Crystal record: Co4Fe4Pd3PtNi4 (C2/m)

This crystal was built from MnFePdNi (P2/m; itself made from NiFe by substitution) by replacing Mn by Co, then replacing 25% of the Pd by Pt in an ordered pattern.

How was it computed?
We optimised the atoms and lattice with plane-wave PBEsol, keeping the symmetry. We then ran the hybrid HSE06 on the result. For comparison we relaxed it with the machine-learned potential PET-OMat-S.

Computing times, on virtual CPUs of a shared AMD EPYC server
Method | k-points | One run
PBEsol | 7×5×5 | 2.7 min on 2 CPUs
r2SCAN | 7×5×5 | 2.5 min on 2 CPUs
HSE06 | 7×5×5 | 5.1 min on 16 CPUs
PET-OMat-S | n/a | under 1 s on 1 CPU
PBEsol+DMFT (w2dynamics) | 8×6×6 | not given
One run is the wall time to compute the 16-atom cell from scratch, at fixed geometry with those k-points, plus any analysis of its bands, orbitals and charges, which differs between methods. DMFT's k-points and times are for primitive cells, which can have fewer atoms, and one run covers its bands and all the iterations of its loop.

HSE06 tends to make a metal's bands too wide and its moments too large, so a GGA is often nearer to measurement. The spins were started parallel, and another order may lie lower.

What does the calculation predict?
Property | PBEsol | HSE06 | PET-OMat-S
Formation energy (eV/atom) | 0.011 | n/a | −0.013
Spin moment per atom (μB) | 1.39 | 1.60 | n/a
Volume per atom (Å³) | 11.91 | n/a | 12.41
Bulk modulus (GPa) | n/a | n/a | 168

It has no band gap in PBEsol, and the states at the Fermi level are mainly Co d and Fe d. It has none in HSE06 either. Dynamical mean-field theory (PBEsol+DMFT in w2dynamics; U = 7.3 eV and J = 0.88 eV on Co d; U = 6.6 eV and J = 0.82 eV on Fe d; U = 8.5 eV and J = 0.93 eV on Ni d; U = 5.1 eV and J = 0.7 eV on Pd d) describes the paramagnet at 600 K. Such results depend on U and J. The paramagnet is a bad metal, in which d electrons of Fe scatter too strongly to form quasiparticles, so it has no mass enhancement. It has unscreened d moments of up to 2.5 μB.

What is known of its stability?
At 0 K, PET-OMat-S finds no imaginary vibration in a supercell of 32 atoms.

Where are the atoms?
The crystal is monoclinic (C2/m). Its primitive cell in fractional coordinates:
a, b, c = 5.062, 6.795, 6.795 Å; α, β, γ = 98.29°, 68.26°, 68.26°
Co 0.5001 0.0003 0.0002
Co 0.5001 0.2502 0.7503
Co 0.4999 0.4998 0.4997
Co 0.4999 0.7497 0.2498
Fe 0.0003 0.0002 0.0001
Fe 0.0003 0.2501 0.7502
Fe 0.9997 0.4999 0.4998
Fe 0.9997 0.7498 0.2499
Ni 0 0.875 0.625
Ni 0 0.1238 0.3762
Ni 0 0.375 0.125
Ni 0 0.6262 0.8738
Pt 0.5 0.375 0.125
Pd 0.5 0.626 0.874
Pd 0.5 0.875 0.625
Pd 0.5 0.124 0.376